Relaxed structures: HfSn4S2Se8

The amount of P in HfSn4S2Se8 was varied, by putting it in place of one S atom (site 2 of 2) in cells of 60 and 30 atoms. In each cell the atoms and the lattice relaxed.

HfSn4S2Se8 (P3m1), relaxed in rVV10:
{"group": "P3m1", "cell": {"a": 3.865, "c": 30.298}, "sites": [["Hf", "1a", 0, 0, 0.0057], ["S", "1b", "1/3", "2/3", 0.2479], ["S", "1c", "2/3", "1/3", 0.1521], ["Se", "1b", "1/3", "2/3", 0.057], ["Se", "1b", "1/3", "2/3", 0.4481], ["Se", "1b", "1/3", "2/3", 0.6521], ["Se", "1b", "1/3", "2/3", 0.8555], ["Se", "1c", "2/3", "1/3", 0.3405], ["Se", "1c", "2/3", "1/3", 0.5444], ["Se", "1c", "2/3", "1/3", 0.748], ["Se", "1c", "2/3", "1/3", 0.9543], ["Sn", "1a", 0, 0, 0.2], ["Sn", "1a", 0, 0, 0.3942], ["Sn", "1a", 0, 0, 0.5983], ["Sn", "1a", 0, 0, 0.8018]]}

P substituting for S (site 2 of 2) in HfSn4S2Se8 (P3m1), 12.5% P, spin-polarized, relaxed in r2SCAN+D3(BJ):
{"group": "P3m1", "cell": {"a": 7.584, "c": 30.472}, "sites": [["Hf", "1b", "1/3", "2/3", 0.0068], ["Hf", "3d", 0.3332, 0.1666, 0.007], ["P", "1a", 0, 0, 0.2474], ["S", "1c", "2/3", "1/3", 0.156], ["S", "3d", 0.0037, 0.5019, 0.2478], ["S", "3d", 0.1669, 0.3337, 0.1546], ["Se", "1a", 0, 0, 0.0574], ["Se", "1a", 0, 0, 0.4439], ["Se", "1a", 0, 0, 0.649], ["Se", "1a", 0, 0, 0.8548], ["Se", "1c", "2/3", "1/3", 0.3402], ["Se", "1c", "2/3", "1/3", 0.545], ["Se", "1c", "2/3", "1/3", 0.7509], ["Se", "1c", "2/3", "1/3", 0.9565], ["Se", "3d", 0.0005, 0.5002, 0.0573], ["Se", "3d", 0.0021, 0.501, 0.4435], ["Se", "3d", 0.1649, 0.3298, 0.3394], ["Se", "3d", 0.1665, 0.3331, 0.9563], ["Se", "3d", 0.1667, 0.3334, 0.7509], ["Se", "3d", 0.1667, 0.3334, 0.5451], ["Se", "3d", 0.5, 0.0001, 0.8549], ["Se", "3d", 0.5001, 0.0002, 0.649], ["Sn", "1b", "1/3", "2/3", 0.2], ["Sn", "1b", "1/3", "2/3", 0.3909], ["Sn", "1b", "1/3", "2/3", 0.5971], ["Sn", "1b", "1/3", "2/3", 0.803], ["Sn", "3d", 0.3331, 0.1666, 0.3918], ["Sn", "3d", 0.3332, 0.1666, 0.597], ["Sn", "3d", 0.3333, 0.1667, 0.8029], ["Sn", "3d", 0.3358, 0.1679, 0.2026]]}

P substituting for S (site 2 of 2) in HfSn4S2Se8 (P3m1), 12.5% P, spin-polarized, relaxed in rVV10:
{"group": "P3m1", "cell": {"a": 7.764, "c": 29.864}, "sites": [["Hf", "1b", "1/3", "2/3", 0.0073], ["Hf", "3d", 0.3333, 0.1667, 0.0077], ["P", "1a", 0, 0, 0.2528], ["S", "1c", "2/3", "1/3", 0.1566], ["S", "3d", 0.0054, 0.5027, 0.251], ["S", "3d", 0.167, 0.3341, 0.1539], ["Se", "1a", 0, 0, 0.0593], ["Se", "1a", 0, 0, 0.4459], ["Se", "1a", 0, 0, 0.6511], ["Se", "1a", 0, 0, 0.8562], ["Se", "1c", "2/3", "1/3", 0.3373], ["Se", "1c", "2/3", "1/3", 0.5421], ["Se", "1c", "2/3", "1/3", 0.7475], ["Se", "1c", "2/3", "1/3", 0.9557], ["Se", "3d", 0.0005, 0.5002, 0.0592], ["Se", "3d", 0.0025, 0.5012, 0.4451], ["Se", "3d", 0.1636, 0.3273, 0.3361], ["Se", "3d", 0.1665, 0.333, 0.9555], ["Se", "3d", 0.1667, 0.3335, 0.7475], ["Se", "3d", 0.1667, 0.3335, 0.5423], ["Se", "3d", 0.5, 0.0001, 0.8562], ["Se", "3d", 0.5002, 0.0004, 0.651], ["Sn", "1b", "1/3", "2/3", 0.2007], ["Sn", "1b", "1/3", "2/3", 0.3898], ["Sn", "1b", "1/3", "2/3", 0.5967], ["Sn", "1b", "1/3", "2/3", 0.802], ["Sn", "3d", 0.3323, 0.1661, 0.2044], ["Sn", "3d", 0.3329, 0.1664, 0.3912], ["Sn", "3d", 0.3331, 0.1666, 0.5966], ["Sn", "3d", 0.3334, 0.1667, 0.8019]]}

P substituting for S (site 2 of 2) in HfSn4S2Se8 (P3m1), 25% P, relaxed in r2SCAN+D3(BJ) (doubtful: the cells may differ in a second way, such as a distortion that only some of them made, so their differences needn't come from the stated change):
30
Lattice="3.7989 0 0 -1.8994 3.3045 -0.0271 0 -0.4656 60.3537" pbc="T T T"
Hf -0.015 0.272 0.504
Se -0.015 2.484 2.017
S 1.884 1.431 5.015
Sn -0.015 0.217 6.442
P -0.015 2.544 7.929
Se 1.884 0.708 9.673
Sn 1.884 2.962 11.543
Se -0.015 1.789 13.106
Se 1.884 0.658 16.154
Sn 1.884 2.877 17.722
Se -0.015 1.788 19.308
Se 1.884 0.746 22.395
Sn 1.884 2.962 23.957
Se -0.015 1.872 25.543
Se 1.884 0.785 28.652
Hf 1.884 2.999 30.168
Se -0.015 1.907 31.708
S 1.884 0.795 34.731
Sn 1.884 3.008 36.123
S -0.015 1.918 37.541
Se 1.884 0.802 40.557
Sn -0.015 -0.29 42.144
Se -0.015 1.923 43.704
Se 1.884 0.802 46.816
Sn -0.015 -0.289 48.404
Se -0.015 1.925 49.963
Se 1.884 0.827 53.068
Sn -0.015 -0.263 54.656
Se -0.015 1.953 56.215
Se 1.884 0.895 59.315

P substituting for S (site 2 of 2) in HfSn4S2Se8 (P3m1), 25% P, relaxed in rVV10 (doubtful: the cells may differ in a second way, such as a distortion that only some of them made, so their differences needn't come from the stated change):
30
Lattice="3.8858 0 0 -1.9429 3.3889 -0.0213 0 -0.3797 59.5189" pbc="T T T"
Hf -0.016 0.203 0.363
Se -0.016 2.462 1.888
S 1.927 1.381 4.759
Sn -0.016 0.114 6.184
P -0.016 2.578 7.852
Se 1.927 0.784 9.433
Sn 1.927 3.132 11.631
Se -0.016 1.945 13.216
Se 1.927 0.787 16.012
Sn 1.927 3.06 17.636
Se -0.016 1.939 19.258
Se 1.927 0.86 22.092
Sn 1.927 3.126 23.701
Se -0.016 2.004 25.324
Se 1.927 0.881 28.308
Hf 1.927 3.147 29.837
Se -0.016 2.024 31.383
S 1.927 0.885 34.259
Sn 1.927 3.153 35.682
S -0.016 2.032 37.131
Se 1.927 0.89 39.907
Sn -0.016 -0.235 41.529
Se -0.016 2.03 43.135
Se 1.927 0.885 46.031
Sn -0.016 -0.239 47.657
Se -0.016 2.027 49.262
Se 1.927 0.902 52.129
Sn -0.016 -0.22 53.754
Se -0.016 2.048 55.358
Se 1.927 0.939 58.334
